Relaxed structures: Sc2AsPO8

A uniaxial stress strained Sc2AsPO8 along [100]. Positive strain is tensile. The atoms and the rest of the lattice relaxed, so that the only stress is the imposed one.

Sc2AsPO8 (I-4m2), relaxed in PBE (Quantum ESPRESSO):
{"group": "I-4m2", "cell": {"a": 6.766, "c": 6.005}, "sites": [["As", "2b", 0, 0, 0.5], ["O", "8i", 0, 0.1882, 0.6923], ["O", "8i", 0, 0.3226, 0.0843], ["P", "2c", 0, 0.5, 0.25], ["Sc", "2a", 0, 0, 0], ["Sc", "2d", 0, 0.5, 0.75]]}

Sc2AsPO8 (I-4m2), +1% uniaxial strain along [100], relaxed in PBE (Quantum ESPRESSO):
{"group": "Imm2", "cell": {"a": 6.761, "b": 6.834, "c": 5.988}, "sites": [["As", "2a", 0, 0, 0.5009], ["O", "4c", 0.1773, 0.5, 0.4163], ["O", "4c", 0.188, 0, 0.3072], ["O", "4d", 0, 0.1874, 0.6927], ["O", "4d", 0, 0.3239, 0.084], ["P", "2b", 0, 0.5, 0.2494], ["Sc", "2a", 0, 0, 0.0001], ["Sc", "2b", 0, 0.5, 0.7493]]}

Sc2AsPO8 (I-4m2), +2% uniaxial strain along [100], relaxed in PBE (Quantum ESPRESSO):
{"group": "Imm2", "cell": {"a": 6.757, "b": 6.902, "c": 5.973}, "sites": [["As", "2a", 0, 0, 0.5017], ["O", "4c", 0.1772, 0.5, 0.4169], ["O", "4c", 0.1877, 0, 0.3067], ["O", "4d", 0, 0.1865, 0.693], ["O", "4d", 0, 0.3253, 0.0837], ["P", "2b", 0, 0.5, 0.2489], ["Sc", "2a", 0, 0, 0], ["Sc", "2b", 0, 0.5, 0.749]]}

Sc2AsPO8 (I-4m2), +3% uniaxial strain along [100], relaxed in PBE (Quantum ESPRESSO):
{"group": "Imm2", "cell": {"a": 6.754, "b": 6.969, "c": 5.958}, "sites": [["As", "2a", 0, 0, 0.5025], ["O", "4c", 0.1771, 0.5, 0.4174], ["O", "4c", 0.1875, 0, 0.3062], ["O", "4d", 0, 0.1856, 0.6933], ["O", "4d", 0, 0.3266, 0.0834], ["P", "2b", 0, 0.5, 0.2485], ["Sc", "2a", 0, 0, 0.9997], ["Sc", "2b", 0, 0.5, 0.7489]]}

Sc2AsPO8 (I-4m2), +3% uniaxial strain along [100], other dimensions held, relaxed in PBE (Quantum ESPRESSO):
{"group": "Imm2", "cell": {"a": 6.766, "b": 6.969, "c": 6.005}, "sites": [["As", "2a", 0, 0, 0.5022], ["O", "4c", 0.1768, 0.5, 0.417], ["O", "4c", 0.1872, 0, 0.3065], ["O", "4d", 0, 0.1853, 0.6928], ["O", "4d", 0, 0.3267, 0.084], ["P", "2b", 0, 0.5, 0.2487], ["Sc", "2a", 0, 0, 0.9996], ["Sc", "2b", 0, 0.5, 0.749]]}
